Crystal record: Mg3HfTi2Ir3Ga3 (Imm2)

Mg3HfTi2Ir3Ga3 was built from MgTiIrGa (F-43m) by replacing 33.3% of the Ti by Hf in an ordered pattern.

Structure relaxed by HSE06 in our DFT code. Relaxed separately: r2SCAN (our DFT code) and the machine-learned potential MACE-MPA-0+D3(BJ).

Computing times, on virtual CPUs of a shared AMD EPYC server
Method | k-points | One run
HSE06 (our DFT code) | 4×4×4 | 2 min on 2 CPUs
r2SCAN (our DFT code) | 6×6×6 | 2 min on 1 CPU
revTPSS (VASP) | 6×6×6 | not given
TM (VASP) | 6×6×6 | not given
M05 (VASP) | 3×3×3 | not given
MACE-MPA-0+D3(BJ) | n/a | under 1 s on 1 CPU
PBEsol+DMFT (w2dynamics) | 8×8×8 | not given
One run is the wall time to compute the 12-atom cell from scratch, at fixed geometry with those k-points, plus any analysis of its bands, orbitals and charges, which differs between methods. Semilocal runs correct the energies, forces and stresses of HSE06 (our DFT code) for a coarse k-mesh, and a single run's time leaves them out. DMFT's k-points and times are for primitive cells, which can have fewer atoms, and one run covers its bands and all the iterations of its loop.

Spin-orbit coupling is left out of the properties listed below, though the crystal holds Ir. The HSE06 k-mesh is coarse, which can put its gap about 0.05 eV off.

Property | Method and value
Band gap (eV) | HSE06 gives 1.58, r2SCAN gives 1.29
Formation energy (eV/atom) | HSE06 gives −0.684, r2SCAN gives −0.626, MACE-MPA-0+D3(BJ) gives −0.573
Volume per atom (Å³) | HSE06 gives 15.29, r2SCAN gives 15.35, MACE-MPA-0+D3(BJ) gives 15.10
Bulk modulus (GPa) | MACE-MPA-0+D3(BJ) gives 187
Shear modulus (GPa) | MACE-MPA-0+D3(BJ) gives 60
Debye temperature from elasticity (K) | MACE-MPA-0+D3(BJ) gives 325

In HSE06 the gap is indirect. M05 typically makes a semiconductor's gap 0.8 eV too wide. The hybrid M05 in the program VASP disagrees on the band gap, giving 2.62 eV. Dynamical mean-field theory (PBEsol+DMFT in w2dynamics; U = 3.7 eV and J = 0.57 eV on Ti d) describes the paramagnet at 600 K. Such results depend on U and J, and a gap is typically 0.6 eV off. The paramagnet is an insulator, whose states are 37% Ti d just below the gap and 56% just above. It has a gap of about 1.1 eV and no large unscreened d moment.

At 0 K, HSE06 finds no imaginary vibration at the zone centre.

Orthorhombic, Imm2 (No. 44), with a = 4.420 Å, b = 13.245 Å, c = 6.267 Å
Mg 2a (0, 0, 0.019), 4d (0, 0.3281, 0.991)
Hf 2b (0, 1/2, 0.249)
Ti 4d (0, 0.1683, 0.251)
Ga 4d (0, 0.1630, 0.749), 2b (1/2, 0, 0.252)
Ir 4d (0, 0.3300, 0.505), 2a (0, 0, 0.489)